Computed properties of Ga3Al2N2As3 (R3m)

The starting structure is that of GaAs (F-43m), with 2/5 of the Ga replaced by Al and 2/5 of the As replaced by N in one ordered arrangement.

How was it computed?
PBE: plane-wave DFT (VASP), gave the structure
MACE-MPA-0: machine-learned potential, relaxed for itself

Computing times, on virtual CPUs of a shared server
Method | k-points | One run
PBE (VASP) | 9×9×9 | 3 min on 4 CPUs
r2SCAN (VASP) | 9×9×9 | 8.4 min on 8 CPUs
MACE-MPA-0 | n/a | under 1 s on 1 CPU
One run is the wall time to compute the 10-atom cell from scratch, at fixed geometry with those k-points, plus any analysis of its bands, orbitals and charges, which differs between methods.

The density of states is a broadened average over interpolated bands, and can be 20% or more from the value at the Fermi level itself.

Where are the atoms?
{"space_group": "R3m (No. 160, hexagonal axes)", "abc_angstrom": [3.709, 3.709, 46.222], "angles": [90, 90, 120], "sites": [["N", "3a", 0, 0, 0.2563], ["N", "3a", 0, 0, 0.6438], ["Al", "3a", 0, 0, 0.9871], ["Al", "3a", 0, 0, 0.8044], ["Ga", "3a", 0, 0, 0.3961], ["Ga", "3a", 0, 0, 0.2139], ["Ga", "3a", 0, 0, 0.6011], ["As", "3a", 0, 0, 0.0407], ["As", "3a", 0, 0, 0.4491], ["As", "3a", 0, 0, 0.8575]]}

What is known of its stability?
At 0 K, MACE-MPA-0 finds no imaginary vibration in a supercell of 40 atoms.

What does the calculation predict?
Property | Method and value
Formation energy (eV/atom) | PBE gives −0.200, MACE-MPA-0 gives −0.261
Volume per atom (Å³) | PBE gives 18.35, MACE-MPA-0 gives 18.19
Bulk modulus (GPa) | MACE-MPA-0 gives 85
Density of states at E_F (states/eV per atom) | PBE gives 0.09

It has no band gap in PBE.